Relaxed structures: CsCaInBr6

In CsCaInBr6, one Cs atom in 6 was replaced by K or Rb. All runs used one cell of 54 atoms, in which the atoms and the lattice relaxed.

CsCaInBr6 (P312), relaxed in r2SCAN+SOC:
{"group": "P312", "cell": {"a": 7.257, "c": 8.132}, "sites": [["Br", "6l", 0.0203, 0.3769, 0.3054], ["Ca", "1f", "2/3", "1/3", 0.5], ["Cs", "1a", 0, 0, 0], ["In", "1d", "1/3", "2/3", 0.5]]}

CsCaInBr6 (P312), relaxed in HISS+SOC:
{"group": "P312", "cell": {"a": 7.276, "c": 8.058}, "sites": [["Br", "6l", 0.0229, 0.3806, 0.3055], ["Ca", "1f", "2/3", "1/3", 0.5], ["Cs", "1a", 0, 0, 0], ["In", "1d", "1/3", "2/3", 0.5]]}

K substituting for Cs in CsCaInBr6 (P312), 1 in 6, relaxed in HSE06:
{"group": "R32", "cell": {"a": 12.669, "c": 47.878}, "sites": [["Br", "18f", 0.0843, 0.5544, 0.0492], ["Br", "18f", 0.0849, 0.5524, 0.3826], ["Br", "18f", 0.0855, 0.5538, 0.8849], ["Br", "18f", 0.0857, 0.5528, 0.5512], ["Br", "18f", 0.0857, 0.5538, 0.2184], ["Br", "18f", 0.0914, 0.5564, 0.7157], ["Ca", "18f", 0.0001, 0.3339, 0.2513], ["Cs", "3b", 0, 0, 0.5], ["Cs", "6c", 0, 0, 0.167], ["Cs", "6c", 0, 0, 0.3334], ["In", "18f", 0.0008, 0.6688, 0.9178], ["K", "3a", 0, 0, 0]]}

K substituting for Cs in CsCaInBr6 (P312), 1 in 6, relaxed in PBEsol:
{"group": "R32", "cell": {"a": 12.475, "c": 47.131}, "sites": [["Br", "18f", 0.0853, 0.5539, 0.0486], ["Br", "18f", 0.0857, 0.5512, 0.382], ["Br", "18f", 0.0869, 0.5518, 0.5506], ["Br", "18f", 0.0873, 0.5535, 0.2178], ["Br", "18f", 0.0874, 0.5536, 0.8844], ["Br", "18f", 0.0934, 0.556, 0.7153], ["Ca", "18f", 0.0004, 0.3342, 0.2513], ["Cs", "3b", 0, 0, 0.5], ["Cs", "6c", 0, 0, 0.167], ["Cs", "6c", 0, 0, 0.3334], ["In", "18f", 0.0011, 0.6692, 0.9178], ["K", "3a", 0, 0, 0]]}

K substituting for Cs in CsCaInBr6 (P312), 1 in 6, relaxed in r2SCAN:
{"group": "R32", "cell": {"a": 12.572, "c": 47.883}, "sites": [["Br", "18f", 0.0855, 0.5543, 0.0488], ["Br", "18f", 0.0865, 0.5522, 0.3822], ["Br", "18f", 0.0886, 0.5548, 0.8852], ["Br", "18f", 0.0888, 0.5537, 0.5514], ["Br", "18f", 0.0888, 0.5551, 0.2187], ["Br", "18f", 0.0936, 0.5568, 0.7153], ["Ca", "18f", 0.0002, 0.3342, 0.2515], ["Cs", "3b", 0, 0, 0.5], ["Cs", "6c", 0, 0, 0.167], ["Cs", "6c", 0, 0, 0.3334], ["In", "18f", 0.0011, 0.6691, 0.9182], ["K", "3a", 0, 0, 0]]}

K substituting for Cs in CsCaInBr6 (P312), 1 in 6, relaxed in HISS+SOC:
{"group": "R32", "cell": {"a": 12.6, "c": 47.622}, "sites": [["Br", "18f", 0.085, 0.5552, 0.0492], ["Br", "18f", 0.0857, 0.5534, 0.3826], ["Br", "18f", 0.087, 0.5553, 0.8851], ["Br", "18f", 0.0873, 0.5553, 0.2186], ["Br", "18f", 0.0875, 0.5546, 0.5515], ["Br", "18f", 0.0917, 0.5571, 0.7157], ["Ca", "18f", 0.0001, 0.3339, 0.2513], ["Cs", "3b", 0, 0, 0.5], ["Cs", "6c", 0, 0, 0.167], ["Cs", "6c", 0, 0, 0.3334], ["In", "18f", 0.0007, 0.6687, 0.918], ["K", "3a", 0, 0, 0]]}

Rb substituting for Cs in CsCaInBr6 (P312), 1 in 6, relaxed in HSE06:
{"group": "R32", "cell": {"a": 12.673, "c": 48.152}, "sites": [["Br", "18f", 0.0849, 0.5541, 0.0498], ["Br", "18f", 0.0851, 0.5528, 0.3832], ["Br", "18f", 0.0858, 0.5539, 0.8846], ["Br", "18f", 0.0858, 0.5538, 0.2181], ["Br", "18f", 0.0858, 0.5533, 0.5511], ["Br", "18f", 0.0888, 0.5552, 0.7164], ["Ca", "18f", 0.0001, 0.3337, 0.2508], ["Cs", "3b", 0, 0, 0.5], ["Cs", "6c", 0, 0, 0.1669], ["Cs", "6c", 0, 0, 0.3334], ["In", "18f", 0.0005, 0.6679, 0.9174], ["Rb", "3a", 0, 0, 0]]}

Rb substituting for Cs in CsCaInBr6 (P312), 1 in 6, relaxed in PBEsol:
{"group": "R32", "cell": {"a": 12.482, "c": 47.364}, "sites": [["Br", "18f", 0.0863, 0.5536, 0.0494], ["Br", "18f", 0.0865, 0.5523, 0.3827], ["Br", "18f", 0.0869, 0.5531, 0.2173], ["Br", "18f", 0.0869, 0.5531, 0.884], ["Br", "18f", 0.087, 0.5524, 0.5504], ["Br", "18f", 0.0905, 0.5547, 0.716], ["Ca", "18f", 0.0002, 0.3338, 0.2507], ["Cs", "3b", 0, 0, 0.5], ["Cs", "6c", 0, 0, 0.1669], ["Cs", "6c", 0, 0, 0.3334], ["In", "18f", 0.0005, 0.668, 0.9173], ["Rb", "3a", 0, 0, 0]]}

Rb substituting for Cs in CsCaInBr6 (P312), 1 in 6, relaxed in r2SCAN:
{"group": "R32", "cell": {"a": 12.572, "c": 48.216}, "sites": [["Br", "18f", 0.0869, 0.5544, 0.0497], ["Br", "18f", 0.0875, 0.5533, 0.3831], ["Br", "18f", 0.0884, 0.5546, 0.8847], ["Br", "18f", 0.0886, 0.5547, 0.2182], ["Br", "18f", 0.0888, 0.5541, 0.5512], ["Br", "18f", 0.0913, 0.5557, 0.7162], ["Ca", "18f", 0.0001, 0.3338, 0.2509], ["Cs", "3b", 0, 0, 0.5], ["Cs", "6c", 0, 0, 0.1669], ["Cs", "6c", 0, 0, 0.3334], ["In", "18f", 0.0005, 0.668, 0.9175], ["Rb", "3a", 0, 0, 0]]}

Rb substituting for Cs in CsCaInBr6 (P312), 1 in 6, relaxed in r2SCAN+SOC:
{"group": "R32", "cell": {"a": 12.572, "c": 48.249}, "sites": [["Br", "18f", 0.0869, 0.5544, 0.0496], ["Br", "18f", 0.0876, 0.5533, 0.3831], ["Br", "18f", 0.0887, 0.5547, 0.8848], ["Br", "18f", 0.0889, 0.5549, 0.2183], ["Br", "18f", 0.089, 0.5543, 0.5512], ["Br", "18f", 0.0914, 0.5557, 0.7162], ["Ca", "18f", 0.0001, 0.3338, 0.2509], ["Cs", "3b", 0, 0, 0.5], ["Cs", "6c", 0, 0, 0.1669], ["Cs", "6c", 0, 0, 0.3334], ["In", "18f", 0.0006, 0.668, 0.9176], ["Rb", "3a", 0, 0, 0]]}

Rb substituting for Cs in CsCaInBr6 (P312), 1 in 6, relaxed in HISS+SOC:
{"group": "R32", "cell": {"a": 12.6, "c": 47.953}, "sites": [["Br", "18f", 0.0861, 0.5553, 0.0499], ["Br", "18f", 0.0864, 0.554, 0.3833], ["Br", "18f", 0.0874, 0.5554, 0.8848], ["Br", "18f", 0.0874, 0.5553, 0.2182], ["Br", "18f", 0.0875, 0.5548, 0.5513], ["Br", "18f", 0.09, 0.5563, 0.7165], ["Ca", "18f", 0.0001, 0.3337, 0.2508], ["Cs", "3b", 0, 0, 0.5], ["Cs", "6c", 0, 0, 0.1669], ["Cs", "6c", 0, 0, 0.3334], ["In", "18f", 0.0005, 0.6679, 0.9175], ["Rb", "3a", 0, 0, 0]]}
